Relaxed structures: NaNO3

In NaNO3, one Na atom in 8 was replaced by Li or Mg. All runs used one cell of 40 atoms, in which the atoms and the lattice relaxed.

Li substituting for Na in NaNO3 (R-3c), 1 in 8, relaxed in r2SCAN (VASP):
{"group": "R-3", "cell": {"a": 10.029, "c": 16.123}, "sites": [["Li", "3b", 0, 0, 0.5], ["N", "6c", 0, 0, 0.2512], ["N", "18f", 0.0094, 0.5061, 0.2476], ["Na", "3a", 0, 0, 0], ["Na", "9d", 0, 0.5, 0.5], ["Na", "9e", 0, 0.5, 0], ["O", "18f", 0.0027, 0.876, 0.7488], ["O", "18f", 0.0039, 0.6286, 0.2479], ["O", "18f", 0.0403, 0.196, 0.5776], ["O", "18f", 0.0448, 0.8251, 0.0821]]}

Li substituting for Na in NaNO3 (R-3c), 1 in 8, relaxed in PBEsol (VASP):
{"group": "R-3", "cell": {"a": 10.119, "c": 16.269}, "sites": [["Li", "3b", 0, 0, 0.5], ["N", "6c", 0, 0, 0.2512], ["N", "18f", 0.0096, 0.5063, 0.2474], ["Na", "3a", 0, 0, 0], ["Na", "9d", 0, 0.5, 0.5], ["Na", "9e", 0, 0.5, 0], ["O", "18f", 0.0026, 0.8768, 0.7488], ["O", "18f", 0.004, 0.6279, 0.2479], ["O", "18f", 0.0414, 0.1967, 0.5772], ["O", "18f", 0.046, 0.825, 0.0822]]}

Li substituting for Na in NaNO3 (R-3c), 1 in 8, relaxed in PBE (SIESTA):
{"group": "R-3", "cell": {"a": 10.251, "c": 16.762}, "sites": [["Li", "3b", 0, 0, 0.5], ["N", "6c", 0, 0, 0.2513], ["N", "18f", 0.009, 0.5057, 0.2476], ["Na", "3a", 0, 0, 0], ["Na", "9d", 0, 0.5, 0.5], ["Na", "9e", 0, 0.5, 0], ["O", "18f", 0.0029, 0.8766, 0.7487], ["O", "18f", 0.0036, 0.6278, 0.2481], ["O", "18f", 0.0408, 0.1971, 0.5774], ["O", "18f", 0.045, 0.8252, 0.082]]}

Mg substituting for Na in NaNO3 (R-3c), 1 in 8, relaxed in r2SCAN (VASP):
{"group": "R-3", "cell": {"a": 9.971, "c": 16.265}, "sites": [["Mg", "3b", 0, 0, 0.5], ["N", "6c", 0, 0, 0.2506], ["N", "18f", 0.0137, 0.5084, 0.2468], ["Na", "3a", 0, 0, 0], ["Na", "9d", 0, 0.5, 0.5], ["Na", "9e", 0, 0.5, 0], ["O", "18f", 0.0023, 0.8747, 0.7494], ["O", "18f", 0.0073, 0.6311, 0.246], ["O", "18f", 0.0363, 0.1874, 0.5749], ["O", "18f", 0.0449, 0.8184, 0.0796]]}

Mg substituting for Na in NaNO3 (R-3c), 1 in 8, relaxed in PBE (SIESTA):
{"group": "R-3", "cell": {"a": 10.161, "c": 16.933}, "sites": [["Mg", "3b", 0, 0, 0.5], ["N", "6c", 0, 0, 0.2511], ["N", "18f", 0.0148, 0.5085, 0.2465], ["Na", "3a", 0, 0, 0], ["Na", "9d", 0, 0.5, 0.5], ["Na", "9e", 0, 0.5, 0], ["O", "18f", 0.0032, 0.8753, 0.7489], ["O", "18f", 0.0094, 0.6314, 0.2451], ["O", "18f", 0.0345, 0.1872, 0.5744], ["O", "18f", 0.0456, 0.8181, 0.079]]}
